Relaxed structures: Sc2Ge2O7

In Sc2Ge2O7, one Ge atom in 6 was replaced by V, Cr or Nb. All runs used one cell of 33 atoms, in which the atoms and the lattice relaxed.

V substituting for Ge in Sc2Ge2O7 (C2/m), 1 in 6, spin-polarized, relaxed in HSE06:
33
Lattice="-5.4413 0 -4.8128 -4.2985 4.3805 4.835 4.2985 4.3805 -4.835" pbc="T T T"
V 0.147 4.381 -7.779
O -1.578 4.381 -7.299
Ge -3.217 4.381 -6.781
O 0.81 4.381 -6.06
O -3.486 2.944 -5.815
O -3.486 5.817 -5.815
Sc -2.201 1.685 -4.835
Sc -2.201 7.076 -4.835
O -4.11 1.532 -3.827
O -0.869 2.922 -3.834
O -0.869 5.839 -3.834
O -4.11 7.229 -3.827
O -5.195 4.381 -3.466
O 1.315 4.381 -3.475
Ge -1.051 4.381 -2.878
O -2.724 4.381 -2.46
Ge -4.35 4.381 -1.924
O -6.883 4.381 -1.263
O -0.317 4.381 -1.28
O -1.292 1.458 -0.963
O -4.583 2.943 -0.951
O -4.583 5.818 -0.951
O -1.292 7.303 -0.963
Sc -3.251 1.653 0.029
Sc -0.008 2.747 0.007
Sc -0.008 6.014 0.007
Sc -3.251 7.108 0.029
O -1.919 2.92 0.997
O -1.919 5.841 0.997
O -6.377 4.381 1.394
Ge -2.162 4.381 1.941
O -3.875 4.381 2.194
Ge -5.444 4.381 2.92

V substituting for Ge in Sc2Ge2O7 (C2/m), 1 in 6, spin-polarized, relaxed in PBEsol:
33
Lattice="-5.415 0 -4.829 -4.2644 4.377 4.8362 4.2644 4.377 -4.8362" pbc="T T T"
V 0.135 4.377 -7.778
O -1.618 4.377 -7.422
Ge -3.228 4.377 -6.786
O 0.763 4.377 -6.054
O -3.48 2.929 -5.817
O -3.48 5.825 -5.817
Sc -2.197 1.676 -4.821
Sc -5.423 2.729 -4.811
Sc -5.423 6.025 -4.811
Sc -2.197 7.078 -4.821
O -4.081 1.551 -3.814
O -0.853 2.882 -3.836
O -0.853 5.872 -3.836
O -4.081 7.203 -3.814
O -5.263 4.377 -3.438
O 1.217 4.377 -3.447
Ge -0.999 4.377 -2.895
O -2.738 4.377 -2.662
Ge -4.301 4.377 -1.94
O -6.849 4.377 -1.227
O -0.362 4.377 -1.24
O -1.276 1.459 -0.963
O -4.536 2.934 -0.961
O -4.536 5.82 -0.961
O -1.276 7.295 -0.963
Sc -3.231 1.659 0.023
Sc -3.231 7.095 0.023
O -1.894 2.878 1.005
O -1.894 5.876 1.005
O -6.339 4.377 1.398
Ge -2.066 4.377 1.94
O -3.815 4.377 2.123
Ge -5.358 4.377 2.906

V substituting for Ge in Sc2Ge2O7 (C2/m), 1 in 6, spin-polarized, relaxed in r2SCAN:
33
Lattice="-5.4614 0 -4.8154 -4.3093 4.3712 4.8319 4.3093 4.3712 -4.8319" pbc="T T T"
V 0.144 4.371 -7.771
O -1.604 4.371 -7.345
Ge -3.231 4.371 -6.787
O 0.776 4.371 -6.04
O -3.504 2.933 -5.821
O -3.504 5.809 -5.821
Sc -2.21 1.685 -4.828
Sc -5.469 2.734 -4.803
Sc -5.469 6.009 -4.803
Sc -2.21 7.058 -4.828
O -4.114 1.548 -3.81
O -0.867 2.903 -3.821
O -0.867 5.84 -3.821
O -4.114 7.194 -3.81
O -5.23 4.371 -3.46
O 1.299 4.371 -3.467
Ge -1.048 4.371 -2.873
O -2.74 4.371 -2.51
Ge -4.352 4.371 -1.934
O -0.338 4.371 -1.264
O -6.924 4.371 -1.249
O -1.295 1.453 -0.971
O -4.597 2.935 -0.959
O -4.597 5.807 -0.959
O -1.295 7.289 -0.971
Sc -3.263 1.654 0.029
Sc -3.263 7.089 0.029
O -1.916 2.902 1.006
O -1.916 5.841 1.006
O -6.395 4.371 1.395
Ge -2.152 4.371 1.944
O -3.878 4.371 2.15
Ge -5.433 4.371 2.902

Cr substituting for Ge in Sc2Ge2O7 (C2/m), 1 in 6, spin-polarized, relaxed in HSE06:
33
Lattice="-5.4405 0 -4.806 -4.2986 4.3718 4.829 4.2986 4.3718 -4.829" pbc="T T T"
Cr 0.156 4.372 -7.739
O -1.581 4.372 -7.336
Ge -3.198 4.372 -6.776
O 0.762 4.372 -6.058
O -3.486 2.943 -5.801
O -3.486 5.8 -5.801
Sc -2.204 1.681 -4.819
Sc -5.449 2.729 -4.792
Sc -5.449 6.014 -4.792
Sc -2.204 7.062 -4.819
O -4.1 1.492 -3.844
O -0.86 2.909 -3.821
O -0.86 5.835 -3.821
O -4.1 7.251 -3.844
O -5.214 4.372 -3.453
O 1.309 4.372 -3.466
Ge -1.046 4.372 -2.87
O -2.738 4.372 -2.521
Ge -4.342 4.372 -1.923
O -6.874 4.372 -1.254
O -0.342 4.372 -1.263
O -1.303 1.45 -0.963
O -1.303 7.293 -0.963
O -4.572 2.939 -0.948
O -4.572 5.805 -0.948
Sc -3.253 1.657 0.037
Sc -3.253 7.086 0.037
O -1.916 2.908 1.001
O -1.916 5.836 1.001
O -6.387 4.372 1.413
Ge -2.142 4.372 1.942
O -3.861 4.372 2.185
Ge -5.422 4.372 2.911

Cr substituting for Ge in Sc2Ge2O7 (C2/m), 1 in 6, spin-polarized, relaxed in PBEsol:
33
Lattice="-5.4156 0 -4.8213 -4.2666 4.3678 4.8303 4.2666 4.3678 -4.8303" pbc="T T T"
Cr 0.153 4.368 -7.74
O -1.613 4.368 -7.448
Ge -3.2 4.368 -6.783
O 0.714 4.368 -6.044
O -3.482 2.93 -5.801
O -3.482 5.806 -5.801
Sc -2.198 1.677 -4.81
Sc -5.427 2.711 -4.799
Sc -5.427 6.024 -4.799
Sc -2.198 7.059 -4.81
O -4.075 1.508 -3.834
O -0.846 2.87 -3.82
O -0.846 5.865 -3.82
O -4.075 7.227 -3.834
O -5.272 4.368 -3.429
O 1.218 4.368 -3.438
Ge -0.998 4.368 -2.884
O -2.747 4.368 -2.698
Ge -4.294 4.368 -1.94
O -6.845 4.368 -1.219
O -0.386 4.368 -1.224
O -1.29 1.451 -0.965
O -4.528 2.928 -0.958
O -4.528 5.808 -0.958
O -1.29 7.284 -0.965
Sc -3.234 1.662 0.033
Sc -3.234 7.073 0.033
O -1.893 2.867 1.011
O -1.893 5.868 1.011
O -6.352 4.368 1.413
Ge -2.053 4.368 1.941
O -3.808 4.368 2.112
Ge -5.346 4.368 2.897

Cr substituting for Ge in Sc2Ge2O7 (C2/m), 1 in 6, spin-polarized, relaxed in r2SCAN:
33
Lattice="-5.4612 0 -4.8106 -4.3083 4.3628 4.8261 4.3083 4.3628 -4.8261" pbc="T T T"
Cr 0.154 4.363 -7.731
O -1.606 4.363 -7.382
Ge -3.211 4.363 -6.786
O 0.731 4.363 -6.038
O -3.505 2.933 -5.809
O -3.505 5.792 -5.809
Sc -2.213 1.683 -4.816
Sc -5.471 2.716 -4.792
Sc -5.471 6.009 -4.792
Sc -2.213 7.043 -4.816
O -4.107 1.506 -3.834
O -0.859 2.891 -3.81
O -0.859 5.835 -3.81
O -4.107 7.219 -3.834
O 1.294 4.363 -3.459
O -5.246 4.363 -3.45
Ge -1.045 4.363 -2.866
O -2.753 4.363 -2.571
Ge -4.345 4.363 -1.936
O -6.913 4.363 -1.242
O -0.363 4.363 -1.249
O -1.308 1.447 -0.971
O -4.584 2.931 -0.958
O -4.584 5.795 -0.958
O -1.308 7.278 -0.971
Sc -3.264 1.66 0.038
Sc -3.264 7.066 0.038
O -1.914 2.891 1.012
O -1.914 5.835 1.012
O -6.404 4.363 1.412
Ge -2.135 4.363 1.947
O -3.866 4.363 2.148
Ge -5.418 4.363 2.895

Nb substituting for Ge in Sc2Ge2O7 (C2/m), 1 in 6, spin-polarized, relaxed in HSE06:
33
Lattice="-5.4641 0 -4.8682 -4.3052 4.3966 4.8791 4.3052 4.3966 -4.8791" pbc="T T T"
Nb 0.131 4.397 -7.866
O -1.761 4.397 -7.614
Ge -3.307 4.397 -6.868
O 0.766 4.397 -6.017
O -3.501 2.953 -5.909
O -3.501 5.84 -5.909
Sc -2.213 1.702 -4.899
Sc -2.213 7.091 -4.899
O -4.088 1.674 -3.873
O -0.894 2.919 -3.884
O -0.894 5.875 -3.884
O -4.088 7.119 -3.873
O -5.237 4.397 -3.478
O 1.164 4.397 -3.458
Ge -1.016 4.397 -2.927
O -2.708 4.397 -2.515
Ge -4.327 4.397 -1.96
O -6.896 4.397 -1.264
O -0.338 4.397 -1.286
O -4.573 2.955 -0.979
O -4.573 5.838 -0.979
O -1.285 1.448 -0.949
O -1.285 7.346 -0.949
Sc -0.014 2.774 0.004
Sc -0.014 6.019 0.004
Sc -3.266 1.671 0.057
Sc -3.266 7.122 0.057
O -1.916 2.935 1.01
O -1.916 5.858 1.01
O -6.339 4.397 1.442
Ge -2.11 4.397 1.97
O -3.825 4.397 2.257
Ge -5.39 4.397 2.967

Nb substituting for Ge in Sc2Ge2O7 (C2/m), 1 in 6, spin-polarized, relaxed in PBEsol:
33
Lattice="-5.4564 0 -4.9145 -4.256 4.3934 4.8769 4.256 4.3934 -4.8769" pbc="T T T"
Nb 0.06 4.393 -7.882
O -1.804 4.393 -7.605
Ge -3.41 4.393 -6.899
O 0.776 4.393 -6.093
O -3.511 2.912 -5.953
O -3.511 5.874 -5.953
Sc -2.24 1.674 -4.926
Sc -2.24 7.113 -4.926
O -4.11 1.681 -3.878
O -0.922 2.905 -3.914
O -0.922 5.882 -3.914
O -4.11 7.105 -3.878
O -5.173 4.393 -3.547
O 1.146 4.393 -3.529
Ge -0.999 4.393 -2.953
O -2.627 4.393 -2.301
Ge -4.323 4.393 -1.986
O -6.854 4.393 -1.319
O -0.203 4.393 -1.333
O -4.577 2.931 -1.011
O -4.577 5.856 -1.011
O -1.278 1.469 -0.943
O -1.278 7.318 -0.943
Sc -3.241 1.701 0.021
Sc 0.002 2.769 -0.001
Sc 0.002 6.018 -0.001
Sc -3.241 7.086 0.021
O -1.891 2.924 0.991
O -1.891 5.863 0.991
O -6.331 4.393 1.404
Ge -2.094 4.393 1.96
O -3.824 4.393 2.178
Ge -5.377 4.393 2.959

Nb substituting for Ge in Sc2Ge2O7 (C2/m), 1 in 6, spin-polarized, relaxed in r2SCAN:
33
Lattice="-5.4831 0 -4.8786 -4.3078 4.3873 4.8757 4.3078 4.3873 -4.8757" pbc="T T T"
Nb 0.117 4.387 -7.863
O -1.785 4.387 -7.664
Ge -3.324 4.387 -6.884
O 0.732 4.387 -6.015
O -3.516 2.942 -5.924
O -3.516 5.833 -5.924
Sc -2.227 1.695 -4.894
Sc -2.227 7.08 -4.894
O -4.1 1.688 -3.858
O -0.896 2.898 -3.873
O -0.896 5.877 -3.873
O -4.1 7.086 -3.858
O -5.268 4.387 -3.479
O 1.149 4.387 -3.455
Ge -1.015 4.387 -2.926
O -2.722 4.387 -2.555
Ge -4.332 4.387 -1.976
O -6.926 4.387 -1.261
O -0.355 4.387 -1.276
O -1.289 1.445 -0.957
O -4.584 2.946 -0.991
O -4.584 5.829 -0.991
O -1.289 7.329 -0.957
Sc -0.014 2.763 0.004
Sc -0.014 6.011 0.004
Sc -3.274 1.678 0.052
Sc -3.274 7.097 0.052
O -1.912 2.917 1.016
O -1.912 5.858 1.016
O -6.348 4.387 1.443
Ge -2.093 4.387 1.971
O -3.82 4.387 2.22
Ge -5.375 4.387 2.951
